Trigonal Ga3Al5N7Sb from first principles

This crystal was built from In3Al5N7P (P3m1; itself made from AlN by substitution) by replacing In by Ga, then replacing P by Sb.

How was it computed?
We optimised the atoms and lattice with plane-wave r2SCAN in VASP, keeping the symmetry. For comparison we relaxed it with PBEsol (VASP).

Computing times, on virtual CPUs of a shared AMD EPYC server
Method | k-points | One run
r2SCAN (VASP) | 12×12×2 | not given
PBEsol (VASP) | 12×12×2 | not given
r2SCAN+D3(BJ) (GPAW) | 12×12×2 | 12 min on 8 CPUs
OFR2 (VASP) | 12×12×2 | not given
HSE06 (VASP) | 12×12×2 | not given
One run is the wall time to compute the 16-atom cell from scratch, at fixed geometry with those k-points, plus any analysis of its bands, orbitals and charges, which differs between methods. HSE06 (VASP) takes its exact exchange from every second k-point along each axis.

An atom moved by 1.2 Å as the cell relaxed, so its bonds may not be those that it was built with. Optical values are for the mean permittivity over polarisations, from direct transitions, broadened by 0.1 eV or more, and lack excitons, local fields and phonons. They have a k-mesh of their own (16×16×4), which can leave them a few per cent off. Free electrons have Gaussian fillings of 0.2 eV here, and an assumed damping of 0.1 eV. In tests on known metals, the reflectance of orange or red light was typically 5 points off, but up to 30 in coloured ones such as copper and gold.

Where are the atoms?
data_Ga3Al5N7Sb
_symmetry_space_group_name_H-M 'P3m1'
_symmetry_Int_Tables_number 156
_cell_length_a 3.126
_cell_length_b 3.126
_cell_length_c 24.355
_cell_angle_alpha 90
_cell_angle_beta 90
_cell_angle_gamma 120
loop_
_atom_site_label
_atom_site_fract_x
_atom_site_fract_y
_atom_site_fract_z
N1 0.3333 0.6667 0.2601
N2 0 0 0.159
N3 0.3333 0.6667 0.4697
N4 0 0 0.3684
N5 0.3333 0.6667 0.6795
N6 0 0 0.578
N7 0 0 0.7814
Al1 0.3333 0.6667 0.1822
Al2 0.3333 0.6667 0.3917
Al3 0.3333 0.6667 0.6015
Al4 0 0 0.7034
Al5 0.3333 0.6667 0.8057
Sb1 0.3333 0.6667 0.9189
Ga1 0 0 0.2874
Ga2 0 0 0.497
Ga3 0 0 0.0761

What is known of its stability?
At 0 K, the machine-learned potential PET-OMat-S finds almost no stiffness against one strain.

What does the calculation predict?
Property | Method and value
Formation energy (eV/atom) | r2SCAN gives −1.118, PBEsol gives −1.009
Volume per atom (Å³) | r2SCAN gives 12.88, PBEsol gives 12.70
Reflectance at 589 nm (%) | r2SCAN gives 12.4, PBEsol gives 14.0
Refractive index at 589 nm | r2SCAN gives 1.22, PBEsol gives 1.42

It has no band gap in r2SCAN. It has none in HSE06 either. MS1 in the program VASP has no result, as its relaxation didn't settle in 14 steps.